Relaxed structures from a DFT study of Ir on C's site in SiC (F-43m)

They can include metastable forms and reference structures, such as a clean host or a free molecule. Learned potentials proposed many of the starting structures, and made any amorphous part.

A periodic cell (C35IrSi36, charge -1), relaxed in r2SCAN:
72
Lattice="0 -4.3567 8.7134 8.7134 0 4.3567 -4.3567 8.7134 0" pbc="T T T"
C -1.117 3.308 1.012
Ir 0.846 1.36 1.348
Si 2.266 -0.073 2.246
Si -2.174 4.365 2.213
Si 0.027 6.525 2.174
Si -0.48 2.664 2.668
C 1.106 -1.132 3.299
C -1.126 1.014 3.317
C 3.337 1.074 3.296
C 1.183 3.3 3.297
C 3.288 5.44 3.261
C -1.074 5.484 3.271
C 1.114 7.606 3.261
Si 2.218 2.17 4.349
Si 6.546 2.17 4.335
Si 2.18 6.501 4.35
Si 0.02 -0.019 4.36
Si 4.406 -0.016 4.369
Si -2.168 2.218 4.367
Si -0.023 4.349 4.361
Si 4.376 4.356 4.353
Si -2.158 6.528 4.38
C 3.298 -1.091 5.449
C 1.108 1.1 5.426
C 3.292 3.265 5.443
C 1.097 5.435 5.438
C 3.245 7.575 5.434
C 5.48 1.087 5.455
C -1.078 3.269 5.497
C -3.253 5.431 5.457
C 5.455 5.45 5.452
Si 0.01 -2.182 6.531
Si 2.205 0.016 6.506
Si 6.554 -0.022 6.528
Si 0.015 2.182 6.54
Si 4.372 2.184 6.535
Si 2.196 4.354 6.529
Si 0.031 6.534 6.528
Si 4.364 6.533 6.535
Si -2.17 4.352 6.56
C 1.111 -1.058 7.568
C 5.455 -1.092 7.618
C -1.073 1.091 7.617
C 3.289 1.087 7.613
C -3.266 3.245 7.615
C 1.114 3.261 7.62
C 5.412 3.273 7.63
C -1.05 5.45 7.597
C 3.274 5.447 7.625
Si 2.269 -2.105 8.636
Si 6.546 -2.172 8.707
Si 0.023 0.001 8.687
Si 4.402 0.019 8.701
Si -2.169 2.174 8.712
Si 2.2 2.171 8.703
Si 0.012 4.352 8.697
Si 4.352 4.358 8.717
C 5.45 -3.275 9.785
C 3.336 -1.06 9.789
C 7.634 -1.096 9.808
C 1.114 1.072 9.793
C 5.466 1.109 9.806
C -1.052 3.243 9.791
C 3.274 3.255 9.801
Si 4.379 -2.179 10.883
Si 2.22 -0.004 10.875
Si 6.55 0.005 10.891
Si 4.369 2.166 10.886
Si 2.173 4.343 10.867
C 7.602 -3.281 11.934
C 5.457 -1.09 11.973
Si 4.298 4.287 13.004

A periodic cell (C35IrSi36, charge +1), relaxed in r2SCAN:
72
Lattice="0 -4.3567 8.7134 8.7134 0 4.3567 -4.3567 8.7134 0" pbc="T T T"
Ir 1.089 1.083 1.09
C -1.134 3.315 1.085
Si -2.214 4.39 2.188
Si 0.03 6.492 2.181
Si 2.35 -0.17 2.348
Si -0.169 2.348 2.346
C 1.084 -1.134 3.316
C -1.129 1.089 3.315
C 3.319 1.092 3.31
C 1.098 3.31 3.307
C -1.091 5.441 3.281
C 3.266 5.435 3.262
C 1.091 7.607 3.266
Si 2.158 6.493 4.35
Si 0.001 0.004 4.372
Si 4.398 -0.006 4.385
Si 2.185 2.186 4.363
Si 6.525 2.181 4.358
Si -0.005 4.374 4.392
Si 4.356 4.356 4.354
Si -2.174 6.505 4.398
C 3.282 -1.091 5.448
C 1.09 1.106 5.429
C 3.275 3.27 5.446
C 1.099 5.439 5.448
C 5.429 5.46 5.447
C 5.465 1.093 5.462
C -1.094 3.268 5.452
C -3.273 5.427 5.464
C 3.222 7.581 5.451
Si -0.004 -2.181 6.523
Si 2.189 0.034 6.499
Si 6.536 0.006 6.54
Si -0.001 2.18 6.533
Si 4.363 2.187 6.535
Si -2.185 4.35 6.536
Si 2.185 4.351 6.539
Si 0.039 6.539 6.515
Si 4.349 6.528 6.538
C 5.452 -1.087 7.62
C 1.086 -1.047 7.573
C -1.088 1.088 7.621
C 3.277 1.091 7.614
C -3.269 3.216 7.585
C 1.091 3.259 7.62
C 5.441 3.274 7.633
C -1.049 5.436 7.579
C 3.265 5.443 7.629
Si 2.347 -2.014 8.541
Si 6.535 -2.178 8.71
Si 0.002 0.009 8.709
Si 4.388 0.023 8.7
Si -2.184 2.163 8.714
Si 2.179 2.169 8.703
Si 6.507 2.191 8.748
Si 0.009 4.35 8.705
Si 4.346 4.354 8.719
C 5.431 -3.27 9.784
C 3.317 -1.054 9.803
C 7.62 -1.091 9.801
C 1.105 1.066 9.796
C 5.444 1.086 9.807
C -1.046 3.215 9.796
C 3.258 3.255 9.797
Si 4.374 -2.18 10.887
Si 2.185 -0.003 10.885
Si 6.538 -0.001 10.894
Si 4.344 2.142 10.863
Si 2.143 4.344 10.855
C 7.573 -3.266 11.934
C 5.448 -1.087 11.98
Si 4.182 4.183 12.899

A periodic cell (C35IrSi36, charge -3), relaxed in r2SCAN:
72
Lattice="0 -4.3567 8.7134 8.7134 0 4.3567 -4.3567 8.7134 0" pbc="T T T"
C -1.113 3.307 1.015
Ir 0.799 1.386 1.371
Si 2.266 -0.052 2.244
Si -2.179 4.379 2.206
Si 0.025 6.521 2.168
Si -0.481 2.686 2.687
C 1.108 -1.131 3.301
C -1.109 1.018 3.31
C 3.349 1.066 3.301
C 1.193 3.299 3.301
C 3.291 5.433 3.259
C -1.073 5.483 3.263
C 1.115 7.609 3.26
Si 6.549 2.158 4.341
Si 0.021 -0.011 4.362
Si 4.406 -0.01 4.381
Si -2.166 2.201 4.378
Si 2.228 2.156 4.358
Si -0.031 4.37 4.376
Si 4.373 4.36 4.359
Si -2.147 6.518 4.382
Si 2.184 6.49 4.353
C 1.101 1.101 5.428
C 3.295 3.259 5.442
C -3.251 5.429 5.449
C 1.11 5.437 5.443
C 5.447 5.454 5.443
C 3.241 7.577 5.432
C 3.295 -1.091 5.452
C 5.481 1.086 5.459
C -1.078 3.264 5.496
Si 0.007 -2.194 6.519
Si 2.207 0.026 6.502
Si 6.557 -0.011 6.526
Si 0.01 2.175 6.541
Si 4.364 2.166 6.533
Si -2.163 4.362 6.549
Si 2.205 4.364 6.52
Si 0.023 6.517 6.52
Si 4.357 6.527 6.527
C 1.11 -1.059 7.566
C 5.453 -1.092 7.616
C -1.072 1.088 7.625
C 3.284 1.081 7.617
C -3.265 3.247 7.61
C 1.115 3.264 7.621
C 5.416 3.268 7.626
C -1.059 5.45 7.603
C 3.279 5.447 7.62
Si 6.553 -2.186 8.709
Si 2.264 -2.118 8.659
Si 0.025 0.008 8.694
Si 4.4 0.032 8.706
Si -2.164 2.171 8.718
Si 2.204 2.161 8.711
Si 0.005 4.365 8.703
Si 4.352 4.366 8.715
C 5.453 -3.275 9.776
C 3.343 -1.062 9.785
C 7.636 -1.095 9.805
C 1.116 1.069 9.797
C 5.463 1.101 9.811
C -1.055 3.247 9.793
C 3.276 3.259 9.795
Si 2.174 4.352 10.85
Si 4.38 -2.195 10.874
Si 2.23 0 10.867
Si 6.555 0.014 10.884
Si 4.361 2.158 10.873
C 7.594 -3.283 11.921
C 5.46 -1.096 11.972
Si 4.286 4.289 12.997

A periodic cell (C35IrSi36, atomic moments summing to 0.4 μB), relaxed in r2SCAN:
72
Lattice="0 -4.3567 8.7134 8.7134 0 4.3567 -4.3567 8.7134 0" pbc="T T T"
C -1.134 3.327 1.045
Ir 0.934 1.264 1.26
Si -2.195 4.388 2.199
Si 0.033 6.512 2.178
Si 2.306 -0.113 2.279
Si -0.359 2.547 2.551
C 1.1 -1.128 3.307
C -1.136 1.047 3.33
C 3.33 1.085 3.302
C 1.153 3.322 3.318
C 3.282 5.443 3.264
C -1.077 5.462 3.278
C 1.106 7.61 3.265
Si 6.537 2.177 4.346
Si 0.016 -0.007 4.37
Si 4.403 -0.008 4.376
Si -2.188 2.204 4.387
Si 2.209 2.179 4.36
Si -0.005 4.373 4.385
Si 4.369 4.36 4.355
Si -2.162 6.521 4.39
Si 2.176 6.505 4.352
C 3.294 -1.088 5.45
C 1.104 1.105 5.429
C 3.29 3.271 5.449
C 1.105 5.445 5.447
C 3.24 7.583 5.444
C 5.476 1.093 5.459
C -1.081 3.272 5.47
C -3.258 5.433 5.462
C 5.444 5.461 5.451
Si 0.008 -2.179 6.531
Si 2.201 0.026 6.507
Si 6.546 -0.008 6.535
Si 0.012 2.184 6.537
Si 4.373 2.187 6.537
Si -2.173 4.354 6.55
Si 2.196 4.356 6.536
Si 0.037 6.54 6.524
Si 4.36 6.537 6.539
C 1.103 -1.052 7.575
C 5.456 -1.088 7.622
C -1.077 1.093 7.618
C 3.287 1.093 7.616
C -3.262 3.232 7.6
C 1.108 3.263 7.621
C 5.436 3.278 7.634
C -1.041 5.444 7.585
C 3.273 5.449 7.629
Si 2.308 -2.076 8.595
Si 6.544 -2.172 8.712
Si 0.019 0.01 8.698
Si 4.396 0.022 8.703
Si -2.171 2.173 8.713
Si 2.194 2.174 8.705
Si 0.014 4.354 8.702
Si 4.354 4.361 8.721
C 5.445 -3.271 9.787
C 3.328 -1.056 9.797
C 7.632 -1.092 9.808
C 1.114 1.071 9.796
C 5.455 1.1 9.81
C -1.042 3.229 9.794
C 3.27 3.259 9.801
Si 4.378 -2.178 10.886
Si 2.21 0.002 10.881
Si 6.547 0.004 10.894
Si 4.361 2.159 10.877
Si 2.164 4.348 10.866
C 7.595 -3.272 11.94
C 5.455 -1.086 11.977
Si 4.264 4.245 12.962

A periodic cell (C35IrSi36, atomic moments summing to 0.3 μB), relaxed in r2SCAN:
72
Lattice="0 -4.3567 8.7134 8.7134 0 4.3567 -4.3567 8.7134 0" pbc="T T T"
Ir 1.043 1.187 1.094
C -1.166 3.33 1.055
Si -2.231 4.396 2.175
Si 0.006 6.506 2.161
Si 2.304 -0.139 2.296
Si -0.252 2.399 2.39
C 3.245 5.446 3.243
C 1.073 7.616 3.245
C 1.067 -1.122 3.292
C -1.171 1.082 3.318
C 3.295 1.097 3.287
C 1.09 3.322 3.297
C -1.11 5.454 3.26
Si -0.023 0.005 4.349
Si 2.167 2.192 4.34
Si 6.505 2.189 4.338
Si 4.332 4.364 4.335
Si 2.143 6.51 4.33
Si 4.374 -0.001 4.359
Si -0.032 4.378 4.368
Si -2.194 6.519 4.372
C 3.261 -1.083 5.425
C 1.069 1.112 5.41
C 5.444 1.097 5.444
C -1.115 3.276 5.437
C 3.255 3.275 5.428
C -3.292 5.437 5.447
C 1.079 5.451 5.423
C 5.406 5.469 5.429
C 3.204 7.592 5.427
Si -0.026 -2.174 6.511
Si 2.171 0.036 6.483
Si 6.521 0.006 6.525
Si -0.023 2.192 6.518
Si 4.341 2.196 6.52
Si -2.203 4.353 6.526
Si 2.167 4.362 6.518
Si 0.016 6.55 6.496
Si 4.326 6.545 6.521
C -1.052 5.436 7.544
C 5.431 -1.08 7.601
C 1.062 -1.039 7.553
C -1.11 1.098 7.601
C 3.257 1.097 7.596
C -3.296 3.229 7.572
C 1.077 3.267 7.599
C 5.414 3.284 7.613
C 3.245 5.453 7.61
Si 2.356 -2.003 8.499
Si 6.517 -2.164 8.689
Si -0.022 0.014 8.687
Si 4.367 0.027 8.68
Si -2.204 2.177 8.694
Si 2.164 2.18 8.682
Si 6.487 2.205 8.727
Si -0.015 4.353 8.68
Si 4.325 4.362 8.699
C 5.412 -3.264 9.764
C 7.599 -1.084 9.788
C 3.303 -1.045 9.79
C 1.086 1.073 9.776
C 5.422 1.099 9.793
C -1.065 3.224 9.777
C 3.239 3.264 9.781
Si 2.128 4.352 10.842
Si 4.35 -2.173 10.87
Si 2.169 0.001 10.869
Si 6.514 0.005 10.88
Si 4.324 2.156 10.853
C 7.556 -3.26 11.921
C 5.423 -1.082 11.964
Si 4.193 4.22 12.912

A periodic cell (C71IrSi72, charge +1), relaxed in r2SCAN:
144
Lattice="-8.7134 -6.535 6.535 -8.7134 -6.535 -6.535 8.7134 -6.535 6.535" pbc="T T T"
Si -6.359 -6.712 -4.18
C -7.63 -7.671 -3.222
C -5.4 -5.44 -3.222
Si -10.884 -8.711 -2.183
Si -8.713 -6.535 -2.162
Si -6.529 -8.751 -2.144
Si -4.324 -6.547 -2.143
C -9.804 -11.982 -1.086
C -11.973 -9.797 -1.095
C -7.627 -9.82 -1.075
C -3.268 -9.802 -1.092
C -9.802 -7.625 -1.086
C -5.445 -7.631 -1.082
C -3.257 -5.445 -1.075
Si -8.713 -13.065 0.006
Si -10.89 -10.891 -0.003
Si -6.534 -10.901 0.005
Si -2.193 -10.891 -0.001
Si -8.715 -8.719 0.003
Si -4.357 -8.717 0.003
Si 0 -8.697 -0.001
Si -6.537 -6.54 0.003
Si -2.172 -6.532 0.006
Si -4.364 -4.364 0.005
Si -2.212 -2.215 -0.012
C -9.805 -14.156 1.089
C -5.441 -14.157 1.09
C -11.983 -11.982 1.087
C -7.624 -11.982 1.088
C -3.264 -11.982 1.089
Ir 1.087 -11.979 1.086
C -9.806 -9.806 1.088
C -5.443 -9.808 1.088
C -1.135 -9.757 1.084
C -7.625 -7.629 1.087
C -3.279 -7.611 1.087
C 1.09 -7.625 1.089
C -5.455 -5.448 1.09
C -1.08 -5.448 1.089
C -3.277 -3.284 1.091
C 1.088 -3.269 1.089
C -1.135 -1.136 1.093
Si -10.891 -13.072 2.179
Si -6.534 -13.064 2.171
Si -2.192 -13.071 2.179
Si -13.054 -10.892 2.178
Si -8.715 -10.9 2.169
Si -4.359 -10.892 2.179
Si -10.893 -8.716 2.172
Si -6.534 -8.719 2.171
Si -2.212 -8.678 2.19
Si 2.179 -8.699 2.178
Si -8.71 -6.538 2.174
Si -4.364 -6.531 2.175
Si 0.002 -6.533 2.182
Si -2.17 -4.362 2.173
Si 2.176 -4.36 2.181
Si -0.002 -2.195 2.178
Si -0.176 -10.716 2.355
C -7.622 -9.819 3.249
C -11.974 -14.164 3.272
C -3.267 -14.16 3.269
C -7.628 -14.143 3.253
C -9.807 -11.98 3.264
C -5.443 -11.981 3.264
C -1.135 -11.986 3.314
C -11.98 -9.801 3.268
C -3.276 -9.799 3.272
C 1.095 -9.757 3.313
C -9.804 -7.629 3.257
C -5.448 -7.627 3.263
C -1.09 -7.619 3.273
C 3.268 -7.622 3.267
C -3.255 -5.45 3.253
C 1.091 -5.448 3.27
C -1.088 -3.273 3.269
C 3.271 -3.276 3.272
Si -6.528 -15.212 4.32
Si -8.721 -8.751 4.318
Si -6.535 -6.537 4.34
Si -4.322 -4.347 4.321
Si -10.885 -15.251 4.359
Si -8.717 -13.064 4.352
Si -4.356 -13.066 4.354
Si -10.894 -10.896 4.354
Si -6.535 -10.897 4.351
Si -2.212 -10.88 4.393
Si 2.179 -10.89 4.373
Si -4.364 -8.711 4.359
Si -0.005 -8.678 4.394
Si 4.35 -8.717 4.354
Si -2.177 -6.532 4.359
Si 2.181 -6.532 4.361
Si 0 -4.364 4.36
Si 4.358 -4.362 4.358
C -7.629 -16.291 5.399
C -9.802 -14.155 5.445
C -5.444 -14.151 5.441
C -7.626 -11.981 5.442
C 1.09 -11.981 5.446
C -9.805 -9.811 5.439
C -5.448 -9.807 5.443
C -7.62 -7.672 5.398
C -3.266 -7.628 5.443
C 5.44 -7.63 5.44
C -5.4 -5.452 5.398
C 3.273 -5.448 5.448
C -3.279 -11.983 5.46
C -1.091 -9.798 5.454
C 3.268 -9.802 5.45
C 1.095 -7.61 5.462
Si -6.359 -17.251 6.357
Si -8.889 -6.712 6.357
Si -4.323 -15.212 6.523
Si -6.538 -13.066 6.531
Si -2.17 -13.064 6.538
Si -8.713 -10.895 6.531
Si -4.364 -10.895 6.539
Si 0.003 -10.887 6.538
Si -6.537 -8.731 6.533
Si -2.178 -8.71 6.539
Si 2.182 -8.71 6.542
Si -4.341 -6.537 6.532
Si 4.357 -6.538 6.534
C -5.399 -16.292 7.628
C -3.257 -14.144 7.625
C -5.455 -11.98 7.623
C -1.08 -11.98 7.623
C -3.257 -9.816 7.621
C 1.09 -9.8 7.625
C -5.4 -7.671 7.617
Si -4.365 -13.066 8.707
Si -2.17 -10.896 8.708
Si 2.178 -10.889 8.711
Si -4.323 -8.748 8.724
Si -0.001 -8.709 8.708
Si 4.359 -8.712 8.709
C -3.278 -11.979 9.786
C 1.09 -11.982 9.802
C -1.088 -9.801 9.798
C 3.271 -9.798 9.796
Si -2.212 -13.082 10.854
Si 0 -10.891 10.874
C -1.135 -11.976 11.933

A periodic cell (C71IrSi72, atomic moments summing to 0.4 μB), relaxed in r2SCAN:
144
Lattice="-8.7134 -6.535 6.535 -8.7134 -6.535 -6.535 8.7134 -6.535 6.535" pbc="T T T"
Si -6.423 -6.647 -4.259
C -7.621 -7.67 -3.23
C -5.4 -5.451 -3.23
Si -10.884 -8.713 -2.181
Si -6.528 -8.743 -2.155
Si -8.706 -6.55 -2.164
Si -4.33 -6.547 -2.152
C -9.802 -11.98 -1.083
C -11.973 -9.8 -1.095
C -7.624 -9.819 -1.077
C -3.271 -9.803 -1.094
C -9.8 -7.631 -1.082
C -5.444 -7.632 -1.082
C -3.258 -5.447 -1.076
Si -8.712 -13.064 0.009
Si -10.892 -10.893 -0.001
Si -6.533 -10.901 0.004
Si -2.189 -10.899 -0.014
Si -8.714 -8.722 0.004
Si -4.356 -8.716 0.004
Si -6.536 -6.54 0
Si -2.172 -6.533 0.006
Si -4.36 -4.364 0.007
Si -2.2 -2.209 -0.01
C -1.145 -9.747 1.043
C -9.802 -14.156 1.094
C -11.981 -11.984 1.089
C -7.622 -11.981 1.091
C -3.26 -11.983 1.09
C -9.805 -9.808 1.089
C -5.444 -9.808 1.087
C -7.624 -7.63 1.087
C -3.282 -7.608 1.09
C 1.093 -7.63 1.088
C -5.455 -5.449 1.09
C -1.078 -5.449 1.088
C -3.272 -3.284 1.091
C 1.09 -3.27 1.089
C -1.126 -1.136 1.085
Ir 0.898 -11.788 1.278
Si -10.892 -13.072 2.18
Si -6.533 -13.068 2.172
Si -2.187 -13.086 2.173
Si -13.06 -10.893 2.178
Si -8.714 -10.899 2.173
Si -4.36 -10.894 2.177
Si -10.893 -8.718 2.173
Si -6.533 -8.718 2.174
Si -2.21 -8.68 2.198
Si 2.194 -8.703 2.173
Si -8.71 -6.542 2.177
Si -4.366 -6.529 2.179
Si 0.006 -6.533 2.181
Si -2.169 -4.363 2.176
Si 2.177 -4.36 2.181
Si 0.001 -2.189 2.179
Si -0.383 -10.508 2.566
C -11.974 -14.167 3.272
C -3.27 -14.165 3.269
C -7.624 -14.147 3.255
C -9.804 -11.982 3.265
C -5.444 -11.983 3.264
C -1.146 -12.029 3.328
C -11.98 -9.803 3.269
C -7.622 -9.817 3.254
C -3.29 -9.8 3.272
C 1.138 -9.746 3.326
C -9.803 -7.634 3.259
C -5.451 -7.625 3.266
C -1.088 -7.604 3.275
C 3.273 -7.619 3.268
C -3.259 -5.447 3.257
C 1.095 -5.448 3.271
C -1.085 -3.273 3.269
C 3.271 -3.277 3.271
Si -6.527 -15.225 4.329
Si -8.715 -8.74 4.332
Si -4.333 -4.351 4.333
Si -10.885 -15.253 4.358
Si -8.714 -13.067 4.352
Si -4.355 -13.068 4.354
Si -10.893 -10.898 4.355
Si -6.533 -10.896 4.353
Si -2.209 -10.874 4.392
Si 2.195 -10.898 4.369
Si -4.368 -8.71 4.362
Si -0.012 -8.683 4.394
Si 4.352 -8.717 4.356
Si -6.535 -6.537 4.353
Si -2.179 -6.526 4.362
Si 2.183 -6.534 4.363
Si 0.001 -4.364 4.359
Si 4.359 -4.363 4.355
C -7.621 -16.301 5.4
C -9.801 -14.154 5.442
C -5.442 -14.153 5.44
C -7.624 -11.982 5.442
C 1.092 -11.981 5.442
C -9.803 -9.813 5.438
C -5.449 -9.807 5.447
C -7.622 -7.663 5.41
C -3.266 -7.627 5.445
C 5.443 -7.631 5.441
C -5.408 -5.45 5.409
C 3.275 -5.448 5.449
C -3.281 -11.983 5.463
C -1.091 -9.8 5.472
C 3.273 -9.805 5.455
C 1.094 -7.608 5.466
Si -6.421 -17.329 6.421
Si -8.811 -6.648 6.422
Si -8.705 -15.237 6.522
Si -4.33 -15.224 6.524
Si -6.535 -13.07 6.531
Si -2.171 -13.067 6.538
Si -8.711 -10.895 6.532
Si -4.365 -10.894 6.541
Si 0.005 -10.891 6.542
Si -6.536 -8.723 6.535
Si -2.18 -8.71 6.547
Si 2.183 -8.712 6.541
Si -4.349 -6.536 6.533
Si 4.361 -6.539 6.534
C -5.4 -16.301 7.62
C -3.257 -14.148 7.624
C -5.454 -11.982 7.624
C -1.079 -11.985 7.625
C -3.26 -9.815 7.625
C 1.094 -9.802 7.627
C -5.41 -7.662 7.619
C 3.275 -7.623 7.625
Si -4.36 -13.066 8.707
Si -2.17 -10.897 8.71
Si 2.179 -10.892 8.714
Si -4.335 -8.738 8.72
Si 0.001 -8.712 8.711
Si 4.36 -8.717 8.71
C -3.273 -11.982 9.788
C 1.09 -11.985 9.803
C -1.086 -9.803 9.799
C 3.272 -9.8 9.796
Si -2.2 -13.082 10.862
Si 0.002 -10.894 10.882
C -1.126 -11.986 11.935

A periodic cell (C35IrSi36, charge +1), relaxed in HSE06:
72
Lattice="0 -4.3567 8.7134 8.7134 0 4.3567 -4.3567 8.7134 0" pbc="T T T"
Ir 1.087 1.085 1.088
C -1.135 3.316 1.085
Si -2.214 4.392 2.189
Si 0.031 6.49 2.181
Si 2.359 -0.181 2.357
Si -0.175 2.355 2.352
C 1.083 -1.135 3.318
C -1.129 1.088 3.316
C 3.32 1.092 3.31
C 1.099 3.311 3.307
C -1.09 5.441 3.28
C 3.265 5.435 3.263
C 1.092 7.609 3.265
Si 2.157 6.494 4.35
Si 0.001 0.005 4.372
Si 4.399 -0.007 4.386
Si 2.185 2.185 4.361
Si 6.525 2.181 4.36
Si -0.007 4.374 4.392
Si 4.356 4.355 4.354
Si -2.174 6.502 4.399
C 3.28 -1.09 5.447
C 1.089 1.107 5.429
C 3.275 3.268 5.446
C 1.099 5.438 5.448
C 5.428 5.46 5.446
C 5.464 1.094 5.463
C -1.094 3.267 5.453
C -3.274 5.426 5.464
C 3.221 7.581 5.452
Si -0.003 -2.181 6.524
Si 2.189 0.036 6.498
Si 6.536 0.006 6.541
Si -0.002 2.18 6.535
Si 4.363 2.187 6.537
Si -2.185 4.349 6.536
Si 2.186 4.35 6.539
Si 0.038 6.542 6.513
Si 4.349 6.529 6.539
C 5.453 -1.088 7.621
C 1.085 -1.045 7.572
C -1.089 1.087 7.621
C 3.276 1.091 7.615
C -3.269 3.215 7.585
C 1.091 3.261 7.62
C 5.441 3.274 7.632
C -1.048 5.437 7.577
C 3.265 5.443 7.628
Si 2.353 -2.007 8.534
Si 6.537 -2.177 8.71
Si 0.002 0.009 8.709
Si 4.389 0.024 8.699
Si -2.183 2.162 8.714
Si 2.18 2.171 8.703
Si 6.507 2.191 8.748
Si 0.007 4.351 8.704
Si 4.346 4.354 8.718
C 5.432 -3.27 9.782
C 3.317 -1.054 9.803
C 7.621 -1.09 9.802
C 1.106 1.066 9.795
C 5.446 1.085 9.808
C -1.044 3.214 9.795
C 3.259 3.256 9.798
Si 4.373 -2.181 10.886
Si 2.186 -0.004 10.884
Si 6.537 -0.004 10.895
Si 4.344 2.141 10.863
Si 2.143 4.345 10.854
C 7.573 -3.265 11.935
C 5.446 -1.089 11.981
Si 4.174 4.176 12.892

A periodic cell (C35IrSi36, net moment 1 μB), relaxed in HSE06:
72
Lattice="0 -4.3567 8.7134 8.7134 0 4.3567 -4.3567 8.7134 0" pbc="T T T"
C -1.135 3.329 1.048
Ir 0.915 1.285 1.278
Si -2.208 4.4 2.19
Si 0.033 6.511 2.177
Si 2.305 -0.111 2.275
Si -0.375 2.562 2.565
C 1.103 -1.13 3.305
C -1.136 1.051 3.333
C 3.33 1.085 3.3
C 1.148 3.322 3.319
C 3.277 5.439 3.263
C -1.076 5.453 3.274
C 1.106 7.611 3.263
Si 6.54 2.173 4.348
Si 0.02 -0.007 4.367
Si 4.403 -0.009 4.376
Si 2.208 2.176 4.358
Si 0.003 4.384 4.396
Si 4.367 4.357 4.352
Si -2.16 6.518 4.387
Si 2.177 6.509 4.351
C 3.293 -1.09 5.448
C 1.104 1.105 5.429
C 3.288 3.269 5.446
C 5.435 5.47 5.44
C 3.241 7.588 5.442
C 5.476 1.092 5.46
C -1.079 3.268 5.462
C -3.256 5.43 5.46
C 1.113 5.453 5.456
Si 0.01 -2.18 6.529
Si 2.202 0.024 6.507
Si 6.548 -0.006 6.534
Si 0.013 2.183 6.537
Si 4.373 2.186 6.537
Si -2.169 4.351 6.546
Si 2.199 4.355 6.538
Si 0.037 6.544 6.528
Si 4.357 6.541 6.539
C 1.105 -1.054 7.574
C 5.46 -1.085 7.624
C -1.075 1.092 7.619
C 3.288 1.092 7.616
C -3.26 3.235 7.598
C 1.108 3.263 7.62
C 5.443 3.275 7.63
C -1.041 5.441 7.585
C 3.277 5.448 7.629
Si 2.305 -2.082 8.596
Si 6.548 -2.173 8.711
Si 0.022 0.007 8.697
Si 4.394 0.018 8.703
Si -2.168 2.175 8.71
Si 2.195 2.174 8.704
Si 0.015 4.351 8.702
Si 4.358 4.357 8.719
Si 6.512 2.195 8.755
C 5.447 -3.27 9.784
C 3.327 -1.062 9.797
C 7.635 -1.09 9.806
C 1.115 1.071 9.796
C 5.447 1.09 9.821
C -1.042 3.229 9.794
C 3.272 3.259 9.799
Si 4.38 -2.179 10.886
Si 2.209 -0.002 10.878
Si 6.549 -0.001 10.897
Si 4.357 2.159 10.882
Si 2.165 4.348 10.864
C 7.597 -3.272 11.938
C 5.457 -1.09 11.98
Si 4.27 4.25 12.963

A periodic cell (C35IrSi36, charge -1), relaxed in HSE06:
72
Lattice="0 -4.3567 8.7134 8.7134 0 4.3567 -4.3567 8.7134 0" pbc="T T T"
C -1.118 3.309 1.014
Ir 0.829 1.377 1.367
Si 2.265 -0.072 2.242
Si -2.181 4.372 2.208
Si 0.026 6.524 2.174
Si -0.486 2.671 2.675
C 1.108 -1.133 3.297
C -1.125 1.016 3.318
C 3.337 1.074 3.294
C 1.181 3.3 3.298
C 3.286 5.438 3.26
C -1.074 5.479 3.27
C 1.113 7.607 3.259
Si 2.218 2.169 4.347
Si 6.548 2.168 4.336
Si 2.18 6.503 4.348
Si 0.022 -0.018 4.357
Si 4.405 -0.016 4.369
Si -2.175 2.213 4.374
Si -0.018 4.356 4.367
Si 4.375 4.354 4.351
Si -2.156 6.526 4.379
C 3.297 -1.091 5.448
C 1.107 1.1 5.425
C 3.292 3.264 5.442
C 1.104 5.441 5.444
C 5.449 5.456 5.444
C 3.246 7.577 5.433
C 5.48 1.088 5.456
C -1.077 3.267 5.492
C -3.252 5.428 5.455
Si 0.012 -2.184 6.529
Si 2.205 0.016 6.507
Si 6.556 -0.021 6.528
Si 0.016 2.182 6.54
Si 4.372 2.184 6.535
Si 2.198 4.352 6.529
Si 0.03 6.535 6.529
Si 4.363 6.535 6.535
Si -2.167 4.35 6.558
C 1.111 -1.06 7.568
C 5.457 -1.091 7.618
C -1.071 1.09 7.617
C 3.288 1.087 7.613
C -3.265 3.246 7.615
C 1.115 3.261 7.62
C 5.416 3.272 7.629
C -1.05 5.448 7.597
C 3.275 5.447 7.625
Si 2.268 -2.109 8.636
Si 6.548 -2.172 8.707
Si 0.025 -0.001 8.688
Si 4.401 0.017 8.701
Si -2.167 2.174 8.71
Si 2.199 2.17 8.703
Si 0.013 4.352 8.697
Si 4.353 4.356 8.715
C 5.452 -3.274 9.783
C 3.335 -1.063 9.788
C 7.637 -1.095 9.806
C 1.114 1.072 9.794
C 5.46 1.102 9.813
C -1.052 3.243 9.79
C 3.274 3.255 9.801
Si 4.38 -2.18 10.883
Si 2.219 -0.008 10.873
Si 6.552 0.002 10.892
Si 4.368 2.166 10.887
Si 2.174 4.344 10.867
C 7.604 -3.281 11.933
C 5.458 -1.093 11.974
Si 4.302 4.289 13.006
